Relaxed structures: Cu8Zn4Sn4CSe15

A second C atom was put on Se sites at different distances from the first, in C-doped Cu2ZnSnSe4. All runs used one cell of 32 atoms, in which the atoms and the lattice relaxed.

Cu8Zn4Sn4CSe15 (Cm), relaxed in r2SCAN:
{"group": "Cm", "cell": {"a": 24.183, "b": 7.89, "c": 7.926, "beta": 109.08}, "sites": [["C", "2a", 0.1887, 0.5, 0.4338], ["Cu", "4b", 0.125, 0.2571, 0.8749], ["Cu", "4b", 0.1365, 0.3121, 0.3832], ["Cu", "4b", 0.3721, 0.2519, 0.1232], ["Cu", "4b", 0.3733, 0.2501, 0.6242], ["Se", "2a", 0.1791, 0, 0.4339], ["Se", "2a", 0.1825, 0, 0.923], ["Se", "2a", 0.1863, 0.5, 0.9452], ["Se", "2a", 0.4315, 0, 0.1921], ["Se", "2a", 0.4325, 0.5, 0.1738], ["Se", "2a", 0.4332, 0, 0.672], ["Se", "2a", 0.434, 0.5, 0.6941], ["Se", "4b", 0.0689, 0.2439, 0.0753], ["Se", "4b", 0.0701, 0.2615, 0.5621], ["Se", "4b", 0.3143, 0.2654, 0.3167], ["Se", "4b", 0.3143, 0.2451, 0.8143], ["Sn", "2a", 0.0019, 0, 0.5002], ["Sn", "2a", 0.2413, 0.5, 0.7068], ["Sn", "2a", 0.2495, 0, 0.2517], ["Sn", "2a", 0.4996, 0, 0.0002], ["Zn", "2a", 0.0013, 0.5, 0.5002], ["Zn", "2a", 0.0016, 0, 0.0041], ["Zn", "2a", 0.2391, 0.5, 0.2794], ["Zn", "2a", 0.2491, 0, 0.7418]]}

Cu8Zn4Sn4CSe15 (Cm), relaxed in PBEsol:
{"group": "Cm", "cell": {"a": 23.986, "b": 7.833, "c": 7.879, "beta": 109.14}, "sites": [["C", "2a", 0.1878, 0.5, 0.4325], ["Cu", "4b", 0.1246, 0.2568, 0.8741], ["Cu", "4b", 0.1367, 0.3083, 0.3827], ["Cu", "4b", 0.3721, 0.2518, 0.1236], ["Cu", "4b", 0.3734, 0.2501, 0.6243], ["Se", "2a", 0.1777, 0, 0.4334], ["Se", "2a", 0.1816, 0, 0.9205], ["Se", "2a", 0.1857, 0.5, 0.9461], ["Se", "2a", 0.4305, 0, 0.1929], ["Se", "2a", 0.4316, 0.5, 0.1718], ["Se", "2a", 0.4324, 0, 0.6689], ["Se", "2a", 0.4332, 0.5, 0.6961], ["Se", "4b", 0.0702, 0.2424, 0.0772], ["Se", "4b", 0.0714, 0.2627, 0.562], ["Se", "4b", 0.315, 0.2681, 0.3176], ["Se", "4b", 0.315, 0.2437, 0.8151], ["Sn", "2a", 0.0018, 0, 0.5011], ["Sn", "2a", 0.2412, 0.5, 0.7066], ["Sn", "2a", 0.2496, 0, 0.2517], ["Sn", "2a", 0.4996, 0, 0.0002], ["Zn", "2a", 0.0015, 0.5, 0.4999], ["Zn", "2a", 0.0018, 0, 0.0054], ["Zn", "2a", 0.2387, 0.5, 0.2792], ["Zn", "2a", 0.2486, 0, 0.7407]]}

Cu8Zn4Sn4CSe15 (Cm), relaxed in r2SCAN+D3(BJ):
{"group": "Cm", "cell": {"a": 24.044, "b": 7.841, "c": 7.879, "beta": 109.08}, "sites": [["C", "2a", 0.1887, 0.5, 0.4337], ["Cu", "4b", 0.1249, 0.2572, 0.8748], ["Cu", "4b", 0.1367, 0.3104, 0.383], ["Cu", "4b", 0.372, 0.2519, 0.1234], ["Cu", "4b", 0.3733, 0.2501, 0.6243], ["Se", "2a", 0.1786, 0, 0.4336], ["Se", "2a", 0.1823, 0, 0.9225], ["Se", "2a", 0.1864, 0.5, 0.9457], ["Se", "2a", 0.4314, 0, 0.1924], ["Se", "2a", 0.4324, 0.5, 0.1734], ["Se", "2a", 0.4331, 0, 0.6714], ["Se", "2a", 0.434, 0.5, 0.6946], ["Se", "4b", 0.0691, 0.2435, 0.0759], ["Se", "4b", 0.0704, 0.2616, 0.5619], ["Se", "4b", 0.3143, 0.2661, 0.3169], ["Se", "4b", 0.3144, 0.2447, 0.8144], ["Sn", "2a", 0.0019, 0, 0.5002], ["Sn", "2a", 0.2413, 0.5, 0.707], ["Sn", "2a", 0.2495, 0, 0.2516], ["Sn", "2a", 0.4996, 0, 0.0002], ["Zn", "2a", 0.0014, 0.5, 0.5], ["Zn", "2a", 0.0017, 0, 0.0044], ["Zn", "2a", 0.239, 0.5, 0.2788], ["Zn", "2a", 0.2488, 0, 0.7414]]}

Cu4Zn2Sn2CSe7 (P1), close pair, relaxed in r2SCAN:
32
Lattice="5.5638 5.5542 -0.0037 -5.5544 5.5454 0.0855 -0.0853 5.631 11.2095" pbc="T T T"
Sn 2.774 2.799 0.022
Se 4.111 6.98 1.371
Se 1.262 4.305 1.451
Se 1.342 9.745 1.496
Se -1.289 6.864 1.579
Cu -0.071 2.819 2.761
Cu 2.754 5.612 2.788
Cu -2.784 5.507 2.876
Cu 0.039 8.347 2.912
Se -4.174 6.982 4.155
Se -1.425 9.725 4.196
Se -1.515 4.007 4.251
Se 1.499 7.022 4.28
Zn -2.837 8.385 5.643
Sn -0.073 5.558 5.684
Sn -0.153 11.291 5.87
Zn 2.988 8.091 6.091
Se -1.552 7.005 7.214
Se 1.447 9.718 7.168
C -1.248 12.527 7.228
Se -4.122 9.684 7.308
Cu -2.509 11.441 8.162
Cu 0.074 13.362 8.341
Cu -0.092 8.437 8.459
Cu 2.331 11.407 8.713
Se 4.073 9.833 9.612
Se 1.323 6.932 9.667
Se -1.441 9.915 9.713
C 1.184 12.545 9.729
Sn 2.408 13.843 10.902
Zn 0.088 11.455 10.975
Zn 5.406 11.186 11.166

Cu4Zn2Sn2CSe7 (P1), close pair, relaxed in PBEsol:
32
Lattice="5.5344 5.5296 -0.0204 -5.5327 5.5282 0.0629 -0.0842 5.5716 11.0188" pbc="T T T"
Sn -2.764 8.304 0.08
Se 4.096 6.919 1.333
Se 1.242 4.298 1.425
Se -1.263 6.816 1.549
Se 1.339 9.689 1.452
Cu -0.064 2.789 2.69
Cu 2.741 5.574 2.736
Cu -2.76 5.476 2.81
Cu 0.035 8.31 2.847
Se -4.151 6.95 4.037
Se -1.518 3.961 4.142
Se -1.425 9.679 4.097
Se 1.513 7.01 4.176
Zn -2.832 8.34 5.533
Sn -0.068 5.527 5.56
Sn -0.157 11.259 5.767
Zn 2.98 8.054 5.985
Se -1.566 6.955 7.103
Se 1.439 9.668 7.059
C -1.276 12.473 7.117
Se -4.112 9.631 7.181
Cu -2.543 11.367 7.997
Cu -0.021 13.394 8.236
Cu -0.094 8.368 8.298
Cu 2.377 11.32 8.564
Se 4.091 9.735 9.396
Se 1.307 6.855 9.467
Se -1.447 9.848 9.51
C 1.143 12.447 9.474
Zn 0.09 11.36 10.744
Sn 2.396 13.716 10.656
Zn 5.404 11.083 10.958

Cu4Zn2Sn2CSe7 (P1), close pair, relaxed in r2SCAN+D3(BJ):
32
Lattice="5.5343 5.5337 -0.0157 -5.5261 5.5258 0.0736 -0.0864 5.5875 11.0847" pbc="T T T"
Sn 2.766 2.779 0.018
Se 4.084 6.941 1.332
Se 1.254 4.288 1.424
Se 1.341 9.696 1.459
Se -1.272 6.828 1.554
Cu -0.071 2.797 2.711
Cu -2.761 5.477 2.835
Cu 2.74 5.584 2.752
Cu 0.042 8.314 2.873
Se -4.152 6.95 4.087
Se -1.415 9.689 4.14
Se -1.508 3.976 4.195
Se 1.503 7 4.227
Sn -0.072 5.535 5.605
Zn -2.825 8.347 5.567
Sn -0.147 11.253 5.798
Zn 2.977 8.066 6.026
Se -1.555 6.963 7.13
Se 1.437 9.676 7.088
C -1.253 12.471 7.149
Se -4.107 9.643 7.214
Cu -2.516 11.374 8.051
Cu 0.011 13.373 8.272
Cu -0.093 8.383 8.356
Cu 2.353 11.339 8.618
Se 1.314 6.878 9.549
Se 4.077 9.753 9.483
Se -1.444 9.855 9.594
C 1.153 12.469 9.574
Sn 2.39 13.756 10.74
Zn 0.083 11.378 10.829
Zn 5.391 11.115 11.031

Cu4Zn2Sn2CSe7 (Cm), middle pair, relaxed in r2SCAN:
{"group": "Cm", "cell": {"a": 7.83, "b": 7.792, "c": 11.305, "beta": 90.47}, "sites": [["C", "2a", 0.2478, 0.5, 0.6272], ["Cu", "4b", 0.2448, 0.2981, 0.7235], ["Cu", "4b", 0.2526, 0.2477, 0.2591], ["Se", "2a", 0.2389, 0, 0.1343], ["Se", "2a", 0.2575, 0, 0.6374], ["Se", "2a", 0.2602, 0.5, 0.135], ["Se", "4b", 0.0039, 0.2625, 0.3778], ["Se", "4b", 0.4964, 0.26, 0.8547], ["Sn", "2a", 0.4691, 0.5, 0.5193], ["Sn", "2a", 0.4969, 0, 0.9949], ["Zn", "2a", 0.035, 0.5, 0.5273], ["Zn", "2a", 0.4992, 0.5, 0.9942]]}

Cu4Zn2Sn2CSe7 (Cm), middle pair, relaxed in PBEsol:
{"group": "Cm", "cell": {"a": 7.781, "b": 7.739, "c": 11.201, "beta": 90.28}, "sites": [["C", "2a", 0.2468, 0.5, 0.6289], ["Cu", "4b", 0.2432, 0.2963, 0.7244], ["Cu", "4b", 0.2533, 0.2479, 0.2586], ["Se", "2a", 0.2372, 0, 0.136], ["Se", "2a", 0.2585, 0, 0.639], ["Se", "2a", 0.263, 0.5, 0.137], ["Se", "4b", 0.004, 0.2648, 0.3768], ["Se", "4b", 0.4954, 0.2612, 0.8517], ["Sn", "2a", 0.4688, 0.5, 0.5193], ["Sn", "2a", 0.4982, 0, 0.9951], ["Zn", "2a", 0.0003, 0, 0.9934], ["Zn", "2a", 0.0354, 0.5, 0.5282]]}

Cu4Zn2Sn2CSe7 (Cm), middle pair, relaxed in r2SCAN+D3(BJ):
{"group": "Cm", "cell": {"a": 7.788, "b": 7.745, "c": 11.234, "beta": 90.51}, "sites": [["C", "2a", 0.2481, 0.5, 0.6274], ["Cu", "4b", 0.2444, 0.297, 0.7236], ["Cu", "4b", 0.2528, 0.2478, 0.259], ["Se", "2a", 0.2384, 0, 0.1344], ["Se", "2a", 0.2577, 0, 0.6379], ["Se", "2a", 0.2606, 0.5, 0.1352], ["Se", "4b", 0.0043, 0.2632, 0.3779], ["Se", "4b", 0.4964, 0.2602, 0.8542], ["Sn", "2a", 0.4692, 0.5, 0.5191], ["Sn", "2a", 0.4967, 0, 0.995], ["Zn", "2a", 0.0345, 0.5, 0.5277], ["Zn", "2a", 0.4989, 0.5, 0.994]]}

Cu4Zn2Sn2CSe7 (Cm), far pair, relaxed in r2SCAN:
{"group": "Cm", "cell": {"a": 23.912, "b": 7.742, "c": 7.868, "beta": 108.86}, "sites": [["C", "2a", 0.1877, 0.5, 0.4326], ["C", "2a", 0.4389, 0.5, 0.1856], ["Cu", "4b", 0.1213, 0.2539, 0.8722], ["Cu", "4b", 0.1353, 0.3071, 0.3828], ["Cu", "4b", 0.3736, 0.2575, 0.6239], ["Cu", "4b", 0.3833, 0.3152, 0.1289], ["Se", "2a", 0.1816, 0, 0.4373], ["Se", "2a", 0.1822, 0, 0.9223], ["Se", "2a", 0.1834, 0.5, 0.9447], ["Se", "2a", 0.427, 0, 0.1838], ["Se", "2a", 0.4325, 0, 0.6707], ["Se", "2a", 0.438, 0.5, 0.6978], ["Se", "4b", 0.0669, 0.2377, 0.0778], ["Se", "4b", 0.068, 0.2577, 0.5595], ["Se", "4b", 0.3164, 0.2503, 0.8225], ["Se", "4b", 0.3168, 0.2714, 0.3128], ["Sn", "2a", 0.2402, 0.5, 0.7082], ["Sn", "2a", 0.2521, 0, 0.2494], ["Sn", "2a", 0.4934, 0.5, 0.458], ["Sn", "2a", 0.4989, 0, 0.0011], ["Zn", "2a", 0.2389, 0.5, 0.2777], ["Zn", "2a", 0.2516, 0, 0.7477], ["Zn", "2a", 0.4907, 0.5, 0.0319], ["Zn", "2a", 0.4997, 0, 0.4903]]}

Cu4Zn2Sn2CSe7 (Cm), far pair, relaxed in PBEsol:
{"group": "Cm", "cell": {"a": 23.737, "b": 7.67, "c": 7.824, "beta": 108.91}, "sites": [["C", "2a", 0.1872, 0.5, 0.4303], ["C", "2a", 0.4382, 0.5, 0.1843], ["Cu", "4b", 0.1209, 0.2537, 0.8725], ["Cu", "4b", 0.1354, 0.3044, 0.383], ["Cu", "4b", 0.3733, 0.2573, 0.6231], ["Cu", "4b", 0.3834, 0.3117, 0.1294], ["Se", "2a", 0.1801, 0, 0.4376], ["Se", "2a", 0.1814, 0, 0.9201], ["Se", "2a", 0.183, 0.5, 0.9456], ["Se", "2a", 0.4256, 0, 0.1832], ["Se", "2a", 0.4319, 0, 0.6677], ["Se", "2a", 0.4377, 0.5, 0.6997], ["Se", "4b", 0.068, 0.2353, 0.0801], ["Se", "4b", 0.0689, 0.2587, 0.5602], ["Se", "4b", 0.3174, 0.2491, 0.824], ["Se", "4b", 0.3178, 0.2735, 0.3124], ["Sn", "2a", 0.2401, 0.5, 0.7072], ["Sn", "2a", 0.252, 0, 0.2503], ["Sn", "2a", 0.4931, 0.5, 0.4578], ["Sn", "2a", 0.4989, 0, 0.001], ["Zn", "2a", 0.239, 0.5, 0.2777], ["Zn", "2a", 0.2513, 0, 0.747], ["Zn", "2a", 0.4906, 0.5, 0.0328], ["Zn", "2a", 0.4994, 0, 0.4885]]}

Cu4Zn2Sn2CSe7 (Cm), far pair, relaxed in r2SCAN+D3(BJ):
{"group": "Cm", "cell": {"a": 23.79, "b": 7.687, "c": 7.823, "beta": 108.85}, "sites": [["C", "2a", 0.188, 0.5, 0.4326], ["C", "2a", 0.4389, 0.5, 0.1858], ["Cu", "4b", 0.1211, 0.254, 0.8723], ["Cu", "4b", 0.1352, 0.3066, 0.3824], ["Cu", "4b", 0.3734, 0.2577, 0.6238], ["Cu", "4b", 0.3834, 0.3136, 0.129], ["Se", "2a", 0.1811, 0, 0.4369], ["Se", "2a", 0.1821, 0, 0.9217], ["Se", "2a", 0.1836, 0.5, 0.9455], ["Se", "2a", 0.4265, 0, 0.1834], ["Se", "2a", 0.4325, 0, 0.67], ["Se", "2a", 0.4383, 0.5, 0.6989], ["Se", "4b", 0.067, 0.237, 0.0782], ["Se", "4b", 0.0681, 0.2579, 0.5595], ["Se", "4b", 0.3166, 0.2497, 0.8231], ["Se", "4b", 0.3171, 0.2716, 0.3125], ["Sn", "2a", 0.2403, 0.5, 0.7086], ["Sn", "2a", 0.252, 0, 0.2493], ["Sn", "2a", 0.4934, 0.5, 0.4585], ["Sn", "2a", 0.4987, 0, 0.0009], ["Zn", "2a", 0.2392, 0.5, 0.2777], ["Zn", "2a", 0.2513, 0, 0.747], ["Zn", "2a", 0.4907, 0.5, 0.032], ["Zn", "2a", 0.4995, 0, 0.4897]]}
